Relaxed structures: NaAlGe

In NaAlGe, every Al atom was replaced by Mg or Zn. Each began in the structure of NaAlGe, and the atoms and the lattice relaxed within its symmetry.

NaAlGe (P4/nmm), relaxed in optB88-vdW (SIESTA):
{"group": "P4/nmm", "origin": 2, "cell": {"a": 4.207, "c": 7.366}, "sites": [["Al", "2a", 0.25, 0.75, 0], ["Ge", "2c", 0.25, 0.25, 0.7808], ["Na", "2c", 0.25, 0.25, 0.3618]]}

NaMgGe (P4/nmm), relaxed in PBE (GPAW):
{"group": "P4/nmm", "origin": 2, "cell": {"a": 4.308, "c": 7.812}, "sites": [["Ge", "2c", 0.25, 0.25, 0.7679], ["Mg", "2a", 0.25, 0.75, 0], ["Na", "2c", 0.25, 0.25, 0.3666]]}

NaMgGe (P4/nmm), relaxed in r2SCAN (our DFT code):
{"group": "P4/nmm", "origin": 2, "cell": {"a": 4.294, "c": 7.69}, "sites": [["Ge", "2c", 0.25, 0.25, 0.7707], ["Mg", "2a", 0.25, 0.75, 0], ["Na", "2c", 0.25, 0.25, 0.367]]}

NaMgGe (P4/nmm), relaxed in optB88-vdW (SIESTA):
{"group": "P4/nmm", "origin": 2, "cell": {"a": 4.296, "c": 7.757}, "sites": [["Ge", "2c", 0.25, 0.25, 0.7653], ["Mg", "2a", 0.25, 0.75, 0], ["Na", "2c", 0.25, 0.25, 0.3672]]}

NaZnGe (P4/nmm), relaxed in PBE (GPAW):
{"group": "P4/nmm", "origin": 2, "cell": {"a": 4.071, "c": 7.572}, "sites": [["Ge", "2c", 0.25, 0.25, 0.7801], ["Na", "2c", 0.25, 0.25, 0.3581], ["Zn", "2a", 0.25, 0.75, 0]]}

NaZnGe (P4/nmm), relaxed in r2SCAN (our DFT code):
{"group": "P4/nmm", "origin": 2, "cell": {"a": 4.01, "c": 7.504}, "sites": [["Ge", "2c", 0.25, 0.25, 0.7811], ["Na", "2c", 0.25, 0.25, 0.3582], ["Zn", "2a", 0.25, 0.75, 0]]}

NaZnGe (P4/nmm), relaxed in optB88-vdW (SIESTA):
{"group": "P4/nmm", "origin": 2, "cell": {"a": 4.037, "c": 7.414}, "sites": [["Ge", "2c", 0.25, 0.25, 0.7724], ["Na", "2c", 0.25, 0.25, 0.3549], ["Zn", "2a", 0.25, 0.75, 0]]}

NaZnGe (P4/nmm), held on the lattice of NaAlGe, relaxed in PBEsol (our DFT code):
{"group": "P4/nmm", "origin": 2, "cell": {"a": 4.146, "c": 7.353}, "sites": [["Ge", "2c", 0.25, 0.25, 0.7866], ["Na", "2c", 0.25, 0.25, 0.3524], ["Zn", "2a", 0.25, 0.75, 0]]}

NaZnGe (P4/nmm), held on the lattice of NaAlGe, relaxed in PBE (GPAW):
{"group": "P4/nmm", "origin": 2, "cell": {"a": 4.192, "c": 7.448}, "sites": [["Ge", "2c", 0.25, 0.25, 0.7837], ["Na", "2c", 0.25, 0.25, 0.3529], ["Zn", "2a", 0.25, 0.75, 0]]}

NaZnGe (P4/nmm), held on the lattice of NaAlGe, relaxed in r2SCAN (our DFT code):
{"group": "P4/nmm", "origin": 2, "cell": {"a": 4.147, "c": 7.353}, "sites": [["Ge", "2c", 0.25, 0.25, 0.7859], ["Na", "2c", 0.25, 0.25, 0.3515], ["Zn", "2a", 0.25, 0.75, 0]]}

NaZnGe (P4/nmm), held on the lattice of NaAlGe, relaxed in optB88-vdW (SIESTA):
{"group": "P4/nmm", "origin": 2, "cell": {"a": 4.206, "c": 7.365}, "sites": [["Ge", "2c", 0.25, 0.25, 0.7786], ["Na", "2c", 0.25, 0.25, 0.3489], ["Zn", "2a", 0.25, 0.75, 0]]}
